Relaxed structures: IrCu

In IrCu, every Cu atom was replaced by Mn, Ni, Ag or Pt. Each began in the structure of IrCu, and the atoms and the lattice relaxed within its symmetry.

IrCu (Cmmm), unstable to distortion according to a learned potential, relaxed in r2SCAN (VASP):
{"group": "Cmmm", "cell": {"a": 2.679, "b": 4.561, "c": 4.394}, "sites": [["Cu", "2c", 0, 0.5, 0.5], ["Ir", "2a", 0, 0, 0]]}

IrMn (Cmmm), spin-polarized, not the ground state, unstable to distortion according to a learned potential, relaxed in r2SCAN (VASP):
{"group": "Cmmm", "cell": {"a": 2.916, "b": 4.598, "c": 4.29}, "sites": [["Ir", "2a", 0, 0, 0], ["Mn", "2c", 0, 0.5, 0.5]]}

IrMn (Cmmm), spin-polarized, not the ground state, unstable to distortion according to a learned potential, relaxed in PBEsol (VASP):
{"group": "Cmmm", "cell": {"a": 2.806, "b": 4.527, "c": 4.269}, "sites": [["Ir", "2a", 0, 0, 0], ["Mn", "2c", 0, 0.5, 0.5]]}

IrNi (Cmmm), unstable to distortion according to a learned potential, relaxed in PBEsol (VASP):
{"group": "Cmmm", "cell": {"a": 2.656, "b": 4.472, "c": 4.294}, "sites": [["Ir", "2a", 0, 0, 0], ["Ni", "2c", 0, 0.5, 0.5]]}

IrAg (Cmmm), unstable to distortion according to a learned potential, relaxed in r2SCAN (VASP):
{"group": "Cmmm", "cell": {"a": 2.738, "b": 4.707, "c": 4.896}, "sites": [["Ag", "2c", 0, 0.5, 0.5], ["Ir", "2a", 0, 0, 0]]}

IrPt (Cmmm), unstable to distortion according to a learned potential, relaxed in r2SCAN (VASP):
{"group": "Cmmm", "cell": {"a": 2.672, "b": 4.765, "c": 4.751}, "sites": [["Ir", "2a", 0, 0, 0], ["Pt", "2c", 0, 0.5, 0.5]]}

IrPt (Cmmm), unstable to distortion according to a learned potential, relaxed in PBEsol (VASP):
{"group": "Cmmm", "cell": {"a": 2.665, "b": 4.718, "c": 4.719}, "sites": [["Ir", "2a", 0, 0, 0], ["Pt", "2c", 0, 0.5, 0.5]]}

IrAg (Cmmm), held on the lattice of IrCu, relaxed in r2SCAN (VASP):
{"group": "Cmmm", "cell": {"a": 2.679, "b": 4.561, "c": 4.394}, "sites": [["Ag", "2c", 0, 0.5, 0.5], ["Ir", "2a", 0, 0, 0]]}

IrAg (Cmmm), held on the lattice of IrCu, relaxed in PBEsol (VASP):
{"group": "Cmmm", "cell": {"a": 2.667, "b": 4.533, "c": 4.376}, "sites": [["Ag", "2c", 0, 0.5, 0.5], ["Ir", "2a", 0, 0, 0]]}
